Relaxed structures: AlCu2InO4

One point defect at a time was put into AlCu2InO4: O vacancy (next to 3 Al and 1 Cu); Cu vacancy; In vacancy. The perfect cell has 32 atoms. Its lattice was held, and the atoms relaxed.

A neutral Cu vacancy in AlCu2InO4 (P-3m1), 32-atom cell, spin-polarized, relaxed in PBE:
{"group": "P3m1", "cell": {"a": 6.221, "c": 11.64}, "sites": [["Al", "1c", "2/3", "1/3", 0.0011], ["Al", "3d", 0.1624, 0.3249, 0.9971], ["Cu", "1b", "1/3", "2/3", 0.2381], ["Cu", "3d", 0.3477, 0.1739, 0.2383], ["Cu", "3d", 0.5018, 0.0035, 0.7615], ["In", "1c", "2/3", "1/3", 0.5004], ["In", "3d", 0.1648, 0.3295, 0.5017], ["O", "1a", 0, 0, 0.5974], ["O", "1a", 0, 0, 0.93], ["O", "1b", "1/3", "2/3", 0.0777], ["O", "1b", "1/3", "2/3", 0.3987], ["O", "3d", 0.3376, 0.1688, 0.3959], ["O", "3d", 0.3425, 0.1712, 0.0799], ["O", "3d", 0.5005, 0.0009, 0.6033], ["O", "3d", 0.5006, 0.0011, 0.9204]]}

A neutral In vacancy in AlCu2InO4 (P-3m1), 32-atom cell, spin-polarized, relaxed in PBE:
{"group": "P-3m1", "cell": {"a": 6.221, "c": 11.64}, "sites": [["Al", "1a", 0, 0, 0], ["Al", "3e", 0, 0.5, 0], ["Cu", "2d", "1/3", "2/3", 0.7611], ["Cu", "6i", 0.1852, 0.3704, 0.24], ["In", "3f", 0, 0.5, 0.5], ["O", "2d", "1/3", "2/3", 0.6044], ["O", "2d", "1/3", "2/3", 0.9216], ["O", "6i", 0.1671, 0.3342, 0.0785], ["O", "6i", 0.1738, 0.3477, 0.3922]]}
